Relaxed structures: Cd3ZnSTe3

Films of Cd3ZnSTe3 with (11-20) faces were cut to different thicknesses. Each has the bulk's composition, and bare surfaces. Indices refer to the conventional cell of the ordered crystal (R3m). The in-plane lattice was held at the bulk's, and all atoms relaxed.

The (11-20) surface of Cd3ZnSTe3 (R3m), 4.4 Å film, relaxed in HSE06:
16
Lattice="14.8105 0.0031 0 -1.3326 7.5738 0 0 0 15.1954" pbc="T T F"
Te 11.613 3.467 6.112
Te 3.523 7.368 6.109
Te 7.358 5.416 6.325
S 0.843 1.647 6.621
Cd 14.157 3.545 7.232
Zn 5.889 7.402 7.207
Cd 3.239 1.718 7.291
Cd 9.993 5.427 7.251
Cd 10.659 1.641 7.944
Cd 2.573 5.504 7.904
Zn 6.555 3.615 7.988
Cd 13.491 7.331 7.963
S 0.176 5.434 8.575
Te 8.024 1.629 8.87
Te 4.19 3.581 9.086
Te 10.947 7.254 9.083

The (11-20) surface of Cd3ZnSTe3 (R3m), 4.4 Å film, relaxed in PBEsol:
16
Lattice="14.63 0.0001 0 -1.3179 7.4902 0 0 0 15.1954" pbc="T T F"
Te 11.475 3.433 6.108
Te 3.481 7.282 6.105
Te 7.262 5.355 6.327
S 0.831 1.63 6.588
Cd 13.988 3.508 7.249
Zn 5.812 7.316 7.22
Cd 3.199 1.693 7.303
Cd 9.869 5.363 7.271
Cd 10.528 1.618 7.924
Cd 2.54 5.438 7.892
Cd 13.329 7.253 7.946
Zn 6.471 3.57 7.975
S 0.172 5.375 8.608
Te 7.921 1.61 8.869
Te 4.14 3.537 9.09
Te 10.816 7.178 9.087

The (11-20) surface of Cd3ZnSTe3 (R3m), 4.4 Å film, relaxed in r2SCAN:
16
Lattice="14.7747 0.001 0 -1.3304 7.5615 0 0 0 15.1954" pbc="T T F"
Te 11.588 3.47 6.102
Te 3.521 7.356 6.097
Te 7.329 5.404 6.34
S 0.846 1.652 6.608
Cd 14.122 3.54 7.246
Zn 5.866 7.383 7.209
Cd 3.238 1.706 7.305
Cd 9.964 5.412 7.273
Cd 10.629 1.631 7.922
Cd 2.573 5.487 7.89
Cd 13.457 7.321 7.95
Zn 6.531 3.602 7.987
S 0.181 5.433 8.588
Te 7.995 1.623 8.855
Te 4.186 3.575 9.099
Te 10.922 7.25 9.093

The (11-20) surface of Cd3ZnSTe3 (R3m), 6.6 Å film, relaxed in HSE06:
24
Lattice="14.8105 0.0031 0 -1.3326 7.5738 0 0 0 17.3909" pbc="T T F"
Te 11.585 3.298 6.184
Te 3.406 7.071 6.19
Te 7.262 5.221 6.362
S 0.739 1.54 6.577
Cd 3.188 1.672 6.845
Cd 9.979 5.448 6.831
Cd -0.593 3.601 7.007
Zn 5.869 7.339 6.98
Cd 0.282 0.173 8.695
Te 8.03 1.587 8.695
Cd 10.876 2.155 8.695
Te 4.158 3.505 8.695
Zn 6.786 4.022 8.695
S 0.124 5.379 8.695
Cd 2.669 5.917 8.695
Te 10.953 7.265 8.695
Cd -0.593 3.601 10.384
Zn 5.869 7.339 10.411
Cd 3.188 1.672 10.546
Cd 9.979 5.448 10.559
S 0.739 1.54 10.814
Te 7.262 5.221 11.028
Te 11.585 3.298 11.207
Te 3.406 7.071 11.201

The (11-20) surface of Cd3ZnSTe3 (R3m), 6.6 Å film, relaxed in PBEsol:
24
Lattice="14.63 0.0001 0 -1.3179 7.4902 0 0 0 17.3909" pbc="T T F"
Te 11.442 3.251 6.193
Te 3.372 6.982 6.2
Te 7.159 5.157 6.38
S 0.717 1.507 6.569
Cd 3.144 1.631 6.901
Cd 9.85 5.371 6.889
Zn 5.794 7.252 7.035
Cd -0.589 3.552 7.061
Cd 0.292 0.188 8.695
Te 7.936 1.592 8.695
Cd 10.746 2.159 8.695
Te 4.114 3.48 8.695
Zn 6.709 3.991 8.695
S 0.133 5.343 8.695
Cd 2.651 5.88 8.695
Te 10.825 7.206 8.695
Cd -0.589 3.552 10.33
Zn 5.794 7.252 10.356
Cd 3.144 1.631 10.49
Cd 9.85 5.371 10.502
S 0.717 1.507 10.822
Te 7.159 5.157 11.011
Te 11.442 3.251 11.198
Te 3.372 6.982 11.191

The (11-20) surface of Cd3ZnSTe3 (R3m), 6.6 Å film, relaxed in r2SCAN:
24
Lattice="14.7747 0.001 0 -1.3304 7.5615 0 0 0 17.3909" pbc="T T F"
Te 11.553 3.291 6.177
Te 3.409 7.059 6.182
Te 7.232 5.211 6.374
S 0.735 1.532 6.567
Cd 3.182 1.657 6.866
Cd 9.947 5.43 6.86
Cd -0.596 3.588 7.031
Zn 5.848 7.315 7.01
Cd 0.296 0.179 8.695
Te 8.003 1.586 8.695
Cd 10.848 2.168 8.695
Te 4.151 3.507 8.695
Zn 6.766 4.014 8.695
S 0.133 5.382 8.695
Cd 2.675 5.93 8.695
Te 10.934 7.266 8.695
Cd -0.596 3.588 10.36
Zn 5.848 7.315 10.381
Cd 3.182 1.657 10.524
Cd 9.947 5.43 10.531
S 0.735 1.532 10.824
Te 7.232 5.211 11.017
Te 11.553 3.291 11.214
Te 3.409 7.059 11.209

The (11-20) surface of Cd3ZnSTe3 (R3m), 8.8 Å film, relaxed in HSE06:
32
Lattice="14.8105 0.0031 0 -1.3326 7.5738 0 0 0 19.5863" pbc="T T F"
Te 11.617 3.338 6.042
Te 3.413 7.109 6.046
Te 7.268 5.212 6.362
S 0.738 1.539 6.65
Cd 3.194 1.618 6.967
Cd 9.98 5.375 6.957
Zn 5.821 7.288 7.027
Cd 14.154 3.557 7.156
Cd 10.8 2.007 8.37
Cd 2.616 5.814 8.414
Cd 0.254 0.098 8.648
Zn 6.742 3.924 8.597
Te 8.004 1.525 8.716
Te 4.118 3.458 8.809
S 0.109 5.34 8.762
Te 10.923 7.199 8.818
S 0.776 1.553 10.825
Te 11.59 3.412 10.768
Te 3.451 7.245 10.778
Cd -0.412 3.885 10.939
Te 7.337 5.312 10.87
Zn 7.409 0.138 10.989
Cd 3.282 2.027 11.172
Cd 10.133 5.794 11.216
Cd 13.488 7.344 12.43
Cd 10.647 1.588 12.629
Zn 6.488 3.501 12.559
Cd 2.527 5.405 12.619
S 0.072 5.326 12.936
Te 7.934 1.425 13.224
Te 4.079 3.322 13.54
Te 10.951 7.125 13.545

The (11-20) surface of Cd3ZnSTe3 (R3m), 8.8 Å film, relaxed in PBEsol:
32
Lattice="14.63 0.0001 0 -1.3179 7.4902 0 0 0 19.5863" pbc="T T F"
Te 11.481 3.303 6.054
Te 3.377 7.03 6.056
Te 7.171 5.144 6.402
S 0.718 1.506 6.66
Cd 3.15 1.575 7.043
Cd 9.856 5.292 7.037
Zn 5.741 7.195 7.081
Cd 13.974 3.5 7.222
Cd 10.664 1.997 8.365
Cd 2.591 5.765 8.411
Zn 6.665 3.884 8.624
Cd 0.258 0.106 8.67
Te 7.903 1.514 8.731
Te 4.071 3.43 8.838
S 0.114 5.294 8.78
Te 10.789 7.133 8.853
Te 11.447 3.388 10.734
Te 3.413 7.175 10.749
S 0.773 1.548 10.806
Cd -0.401 3.851 10.916
Te 7.244 5.259 10.855
Zn 7.324 0.139 10.963
Cd 3.25 2.02 11.175
Cd 10.005 5.742 11.221
Cd 13.315 7.245 12.365
Cd 10.515 1.547 12.549
Zn 6.4 3.45 12.506
Cd 2.491 5.32 12.543
S 0.059 5.251 12.926
Te 7.83 1.399 13.185
Te 4.036 3.285 13.53
Te 10.822 7.048 13.533

The (11-20) surface of Cd3ZnSTe3 (R3m), 8.8 Å film, relaxed in r2SCAN:
32
Lattice="14.7747 0.001 0 -1.3304 7.5615 0 0 0 19.5863" pbc="T T F"
Te 11.588 3.336 6.028
Te 3.418 7.102 6.032
Te 7.239 5.199 6.388
S 0.735 1.53 6.646
Cd 3.188 1.598 6.998
Cd 9.95 5.349 6.998
Zn 5.799 7.265 7.051
Cd 14.11 3.536 7.183
Cd 10.77 2.012 8.359
Cd 2.616 5.817 8.401
Zn 6.723 3.917 8.616
Cd 0.264 0.102 8.656
Te 7.976 1.523 8.714
Te 4.11 3.458 8.819
S 0.115 5.338 8.765
Te 10.899 7.197 8.831
S 0.78 1.557 10.821
Te 11.565 3.416 10.755
Te 3.444 7.239 10.767
Cd -0.401 3.883 10.93
Te 7.311 5.304 10.873
Zn 7.388 0.137 10.971
Cd 3.282 2.037 11.185
Cd 10.104 5.792 11.227
Cd 13.445 7.317 12.403
Zn 6.464 3.484 12.535
Cd 10.615 1.568 12.588
Cd 2.523 5.379 12.589
S 0.07 5.311 12.94
Te 7.904 1.419 13.198
Te 4.083 3.321 13.554
Te 10.923 7.116 13.558

The (11-20) surface of Cd3ZnSTe3 (R3m), 11.0 Å film, relaxed in HSE06:
40
Lattice="14.8105 0.0031 0 -1.3326 7.5738 0 0 0 21.7817" pbc="T T F"
Te 11.613 3.27 6.078
Te 3.398 7.039 6.068
Te 7.239 5.178 6.352
S 0.698 1.507 6.686
Cd 9.96 5.342 6.829
Cd 3.157 1.57 6.855
Zn 5.817 7.27 7.009
Cd 14.148 3.55 7.175
Cd 10.806 2.018 8.475
Cd 2.623 5.817 8.498
Te 4.119 3.441 8.637
Zn 6.738 3.914 8.621
Te 10.937 7.192 8.631
Cd 0.255 0.114 8.748
Te 7.995 1.515 8.698
S 0.106 5.339 8.789
Zn 7.381 0.086 10.891
S 0.748 1.531 10.891
Cd 3.264 1.997 10.891
Te 11.597 3.353 10.891
Cd -0.394 3.901 10.891
Te 7.31 5.268 10.891
Cd 10.102 5.753 10.891
Te 3.413 7.171 10.891
Cd 0.255 0.114 13.034
S 0.106 5.339 12.993
Te 7.995 1.515 13.084
Te 4.119 3.441 13.145
Zn 6.738 3.914 13.161
Te 10.937 7.192 13.15
Cd 10.806 2.018 13.307
Cd 2.623 5.817 13.284
Cd 14.148 3.55 14.606
Zn 5.817 7.27 14.773
Cd 3.157 1.57 14.927
Cd 9.96 5.342 14.952
S 0.698 1.507 15.096
Te 7.239 5.178 15.43
Te 11.613 3.27 15.703
Te 3.398 7.039 15.714

The (11-20) surface of Cd3ZnSTe3 (R3m), 11.0 Å film, relaxed in PBEsol:
40
Lattice="14.63 0.0001 0 -1.3179 7.4902 0 0 0 21.7817" pbc="T T F"
Te 11.478 3.222 6.112
Te 3.365 6.953 6.098
Te 7.135 5.11 6.402
S 0.671 1.476 6.704
Cd 3.109 1.524 6.934
Cd 9.831 5.253 6.912
Zn 5.74 7.181 7.083
Cd 13.97 3.499 7.258
Cd 10.674 2.009 8.497
Cd 2.602 5.771 8.518
Te 7.897 1.508 8.731
Te 4.072 3.409 8.663
Zn 6.658 3.874 8.657
Te 10.804 7.12 8.659
Cd 0.259 0.121 8.775
S 0.112 5.297 8.82
Zn 7.299 0.087 10.891
S 0.735 1.522 10.891
Cd 3.223 1.98 10.891
Te 11.458 3.316 10.891
Cd -0.384 3.865 10.891
Te 7.213 5.212 10.891
Cd 9.975 5.691 10.891
Te 3.38 7.097 10.891
Cd 0.259 0.121 13.007
S 0.112 5.297 12.962
Te 7.897 1.508 13.05
Te 4.072 3.409 13.119
Zn 6.658 3.874 13.125
Te 10.804 7.12 13.123
Cd 10.674 2.009 13.284
Cd 2.602 5.771 13.264
Cd 13.97 3.499 14.524
Zn 5.74 7.181 14.699
Cd 3.109 1.524 14.848
Cd 9.831 5.253 14.869
S 0.671 1.476 15.078
Te 7.135 5.11 15.38
Te 11.478 3.222 15.67
Te 3.365 6.953 15.684

The (11-20) surface of Cd3ZnSTe3 (R3m), 11.0 Å film, relaxed in r2SCAN:
40
Lattice="14.7747 0.001 0 -1.3304 7.5615 0 0 0 21.7817" pbc="T T F"
Te 11.583 3.258 6.072
Te 3.406 7.029 6.061
Te 7.209 5.167 6.376
S 0.693 1.498 6.683
Cd 3.15 1.549 6.881
Cd 9.928 5.313 6.865
Zn 5.797 7.248 7.042
Cd 14.104 3.53 7.206
Cd 10.775 2.022 8.475
Cd 2.625 5.822 8.493
Te 4.112 3.44 8.64
Zn 6.719 3.907 8.636
Te 10.914 7.186 8.634
Te 7.966 1.513 8.708
Cd 0.264 0.116 8.755
S 0.112 5.338 8.794
Zn 7.363 0.085 10.891
S 0.746 1.535 10.891
Cd 3.258 2.001 10.891
Te 11.572 3.35 10.891
Cd -0.385 3.9 10.891
Te 7.284 5.26 10.891
Cd 10.073 5.749 10.891
Te 3.409 7.164 10.891
Cd 0.264 0.116 13.027
S 0.112 5.338 12.988
Te 7.966 1.513 13.074
Te 4.112 3.44 13.142
Zn 6.719 3.907 13.145
Te 10.914 7.186 13.148
Cd 10.775 2.022 13.307
Cd 2.625 5.822 13.289
Cd 14.104 3.53 14.575
Zn 5.797 7.248 14.74
Cd 3.15 1.549 14.9
Cd 9.928 5.313 14.916
S 0.693 1.498 15.099
Te 7.209 5.167 15.406
Te 11.583 3.258 15.71
Te 3.406 7.029 15.721
